LiCe2RuO6 (C2/m)

LiCe2RuO6 was modelled from LiLa2RuO6 (C2/m) by replacing La by Ce.

The geometry is from PBEsol (VASP, 520 eV cutoff) under symmetry constraints. Values from the machine-learned potential SevenNet-l3i5 follow a separate relaxation.

Computing times, on virtual CPUs of a shared Intel Xeon server
Method | k-points | One run
PBEsol (VASP) | 7×7×7 | 4.2 min on 8 CPUs
r2SCAN (VASP) | 7×7×7 | 13 min on 6 CPUs
TASK (VASP) | 7×7×7 | 31 min on 6 CPUs
HSE06 (VASP) | 4×4×4 | 56 min on 16 CPUs
SevenNet-l3i5 | n/a | under 1 s on 1 CPU
One run is the wall time to compute the 10-atom cell from scratch, at fixed geometry with those k-points, plus any analysis of its bands, orbitals and charges, which differs between methods.

A machine-learned potential finds that this structure, once disturbed, distorts and gains at least 18 meV per atom. PBEsol often misses the gap of magnetic compounds like this one. The density of states is a broadened average over interpolated bands, and can be 20% or more from the value at the Fermi level itself. The spins were started parallel, and another order may lie lower.

The crystal is monoclinic, C2/m (No. 12), with a = 9.509 Å, b = 5.294 Å, c = 5.487 Å, β = 125.1°. Its sites are Li 2a (0, 0, 0); O 4i (0.258, 0, 0.375), 8j (0.430, 0.250, 0.180); Ru 2d (0, 1/2, 1/2); Ce 4i (0.750, 0, 0.231).

At 0 K, SevenNet-l3i5 finds it unstable, with imaginary vibration in a supercell of 80 atoms (down to 100i cm⁻¹).

Property | Method and value
Formation energy (eV/atom) | PBEsol gives −2.567, SevenNet-l3i5 gives −2.453
Spin moment per atom (μB) | PBEsol gives 0.10
Volume per atom (Å³) | PBEsol gives 11.31, SevenNet-l3i5 gives 12.08
Bulk modulus (GPa) | SevenNet-l3i5 gives 102
Density of states at E_F (states/eV per atom) | PBEsol gives 0.52

It has no band gap in PBEsol, and the states at the Fermi level are mainly Ru d and Ce f.